Computed properties of AgVS2 (C2/m)

AgVS2 was derived from LiCrS2 (P-3m1) by replacing Li by Ag, then replacing Cr by V.

How was it computed?
We optimised the atoms and lattice with plane-wave PBEsol in VASP, keeping the symmetry. For comparison we relaxed it with the machine-learned potential MACE-MPA-0.

Computing times, on virtual CPUs of a shared server
Method | k-points | One run
PBEsol (VASP) | 10×6×10 | 2.2 min on 6 CPUs
MACE-MPA-0 | n/a | under 1 s on 1 CPU
One run is the wall time to compute the 8-atom cell from scratch, at fixed geometry with those k-points, plus any analysis of its bands, orbitals and charges, which differs between methods.

To within 0.02 Å, the relaxed crystal has the higher symmetry R-3m. A machine-learned potential finds that this structure, once disturbed, distorts and gains at least 33 meV per atom. In a test of crystals so near a higher symmetry, about one in twenty had stopped over 1 meV per atom short of its minimum. The density of states is a broadened average over interpolated bands, and can be 20% or more from the value at the Fermi level itself. The formation energy's elemental references include the S8 molecule.

Where are the atoms?
Monoclinic, C2/m (No. 12), with a = 5.423 Å, b = 3.133 Å, c = 7.924 Å, β = 103.2°
Ag 2d (0, 1/2, 1/2)
S 4i (0.396, 0, 0.189)
V 2a (0, 0, 0)

What does the calculation predict?
Property | PBEsol | MACE-MPA-0
Formation energy (eV/atom) | −0.682 | −0.624
Volume per atom (Å³) | 16.39 | 17.45
Bulk modulus (GPa) | n/a | 57
Density of states within 0.4 eV of E_F (states/eV per atom) | 0.45 | n/a

It has no band gap in PBEsol, and the states at the Fermi level are mainly V d.

What is known of its stability?
At 0 K, MACE-MPA-0 finds it unstable, with imaginary vibration at the zone centre (down to 116i cm⁻¹).